Relaxed structures: BPO4

In BPO4, every B atom was replaced by Al or Ga. Each began in the structure of BPO4, and the atoms and the lattice relaxed within its symmetry.

BPO4 (I-4), relaxed in PBE+D3 (CP2K):
{"group": "I-4", "cell": {"a": 4.35, "c": 6.706}, "sites": [["B", "2d", 0, 0.5, 0.75], ["O", "8g", 0.1451, 0.7407, 0.8733], ["P", "2a", 0, 0, 0]]}

AlPO4 (I-4), relaxed in PBE+D3 (CP2K):
{"group": "I-4", "cell": {"a": 4.915, "c": 7.393}, "sites": [["Al", "2d", 0, 0.5, 0.75], ["O", "8g", 0.1198, 0.7703, 0.8819], ["P", "2a", 0, 0, 0]]}

GaPO4 (I-4), relaxed in PBE+D3 (CP2K):
{"group": "I-4", "cell": {"a": 4.859, "c": 7.481}, "sites": [["Ga", "2d", 0, 0.5, 0.75], ["O", "8g", 0.1509, 0.7813, 0.8851], ["P", "2a", 0, 0, 0]]}
